Crystal record: Sr4CoTaO8 (Cmmm)

The starting structure is that of Sr4CoNbO8 (Cmmm), with Nb replaced by Ta.

Method
VASP relaxed the atoms and the lattice in PBE+U, with PBE PAW potentials (O, Co, Sr_sv, Ta_pv), a 520 eV cutoff, Gaussian smearing of 0.05 eV, U = 3.32 eV on Co d and 5×5×4 k-points along the computed cell's own vectors. r2SCAN was run once at that geometry, with no U, from the same starting spins. The spins are collinear and spin–orbit coupling is left out, so no moment has an orbital part. An atom's moment is the part within a sphere round it, so the atoms' moments needn't add up to the cell's.

Computing times, on virtual CPUs of a shared Intel Xeon server
Method | k-points | Work | Runs | Total CPU time
PBE+U (VASP) | 5×5×4 | 1 cell of 14 atoms, relaxed | 14 | 8.3 h
r2SCAN (VASP) | 5×5×4 | 1 cell of 14 atoms, fixed geometry | 1 | 34 min
A total includes any relaxation, mostly from another method's geometry, and further runs for band edges, spin states, other properties or references, whose cells and meshes can differ.

The PBE+U formation energy is against the pure elements, each relaxed by the same method but with no U on Co. It includes the fitted corrections of Wang et al. (2021) that the Materials Project uses: −0.687 eV for each O and −1.638 eV for each Co. In a test on known compounds, such values lay typically 0.05 eV per atom from measured enthalpies, and over 0.18 in one case of ten. It doesn't show whether the crystal is stable against other compounds.

Results
Net spin moment of the 14-atom cell: PBE+U gives 0.00 μB, r2SCAN gives 0.00 μB
Formation energy: PBE+U gives −2.990 eV/atom
Volume: PBE+U gives 13.80 Å³ per atom

In PBE+U the state given has no atom with a moment of 0.1 μB or more, and a gap at the computed k-points. Its spins started with sizes of 0.6 μB on Co. The crystal was first relaxed from a start with parallel spins, and two other patterns of signs were then tried at that geometry. Both ended with much the same moments as the first. An order that wasn't tried may lie lower. The same was done from high starting moments on Co, which ended 4 meV per atom higher, with up to 3.1 μB on Co. The relaxation kept the symmetry of the atoms and their starting spins. Any distortions of under 0.02 Å were then averaged out.

Structure
The crystal is orthorhombic, Cmmm (No. 65), with a = 5.509 Å, b = 12.774 Å, c = 5.492 Å. These and the sites are of the conventional cell, and the computed one has 14 atoms.

Element | Site | Position | Spin moment in PBE+U (μB) | Spin moment in r2SCAN (μB)
O | 4i | 0, 0.1580, 0 | 0.00 | 0.00
O | 4j | 0, 0.3402, 1/2 | 0.00 | 0.00
O | 8o | 0.2466, 0, 0.2469 | 0.00 | 0.00
Co | 2a | 0, 0, 0 | 0.00 | 0.00
Sr | 4i | 0, 0.3513, 0 | 0.00 | 0.00
Sr | 4j | 0, 0.1444, 1/2 | 0.00 | 0.00
Ta | 2c | 0, 1/2, 1/2 | 0.00 | 0.00